WMoP2Br2 (P3m1)

WMoP2Br2 was modelled from WMoAs2Br2 (P3m1; itself made from WS2 by substitution) by replacing As by P.

We optimised the atoms and lattice with plane-wave r2SCAN+D3(BJ) in VASP, keeping the symmetry. We then ran G0W0@HSE06 (VASP) on the result.

Computing times, on virtual CPUs of a shared AMD EPYC server
Method | k-points | One run
r2SCAN+D3(BJ) (VASP) | 10×10×2 | not given
r2SCAN+D3(BJ) (GPAW) | 10×10×2 | 1.7 min on 4 CPUs
r2SCAN+rVV10 (VASP) | 10×10×2 | not given
mTASK (VASP) | 10×10×2 | not given
HSE06+D3(BJ) (VASP) | 5×5×1 | not given
PBEsol0 (PySCF) | 5×5×1 | not given
G0W0@HSE06 (VASP) | 6×6×1 | not given
evGW@r2SCAN (VASP) | 6×6×1 | not given
PBEsol+DMFT (w2dynamics) | 12×12×4 | not given
One run is the wall time to compute the 6-atom cell from scratch, at fixed geometry with those k-points, plus any analysis of its bands, orbitals and charges, which differs between methods. DMFT's k-points and times are for primitive cells, which can have fewer atoms, and one run covers its bands and all the iterations of its loop.

The G0W0@HSE06 gap is rough, as its basis and k-mesh aren't fully converged. Spin-orbit coupling is left out of the properties listed below, though the crystal holds W. The formation energy's elemental references include the Br2 molecule and orthorhombic P.

The crystal is trigonal (P3m1). Its primitive cell in JSON:
{"lattice_angstrom": [[-1.6156, -2.7982, 0.0], [3.2311, 0.0, 0.0], [0.0, 0.0, 12.6529]], "species": ["P", "P", "Br", "Br", "Mo", "W"], "fractional": [[0.3333, 0.6667, 0.8805], [0.6667, 0.3333, 0.3807], [0.3333, 0.6667, 0.6133], [0.6667, 0.3333, 0.1125], [0.6667, 0.3333, 0.7559], [0.3333, 0.6667, 0.2572]]}

Property | Method and value
Band gap (eV) | r2SCAN+D3(BJ) gives 0.12, G0W0@HSE06 gives 0.51
Formation energy (eV/atom) | r2SCAN+D3(BJ) gives −0.259
Volume per atom (Å³) | r2SCAN+D3(BJ) gives 19.07

evGW@r2SCAN tends to overestimate gaps. The self-consistent evGW@r2SCAN in the program VASP gives a band gap of 0.40 eV. The hybrid PBEsol0 in the program PySCF disagrees on the band gap, giving 1.14 eV. The machine-learned potential SevenNet-0+D3(BJ) disagrees on the formation energy, giving −0.482 eV/atom. Dynamical mean-field theory (PBEsol+DMFT in w2dynamics; U = 3.7 eV and J = 0.53 eV on Mo d; a static U of 3 eV on Br p and 2 eV on P p) describes the paramagnet at 600 K. Such results depend on U and J, and some true Mott insulators stay metals. The paramagnet is a Fermi liquid. It has a mass enhancement of 1.0 and no large unscreened d moment.

At 0 K, the machine-learned potential SevenNet-0+D3(BJ) finds it unstable, with imaginary vibration in a supercell of 24 atoms (down to 36i cm⁻¹).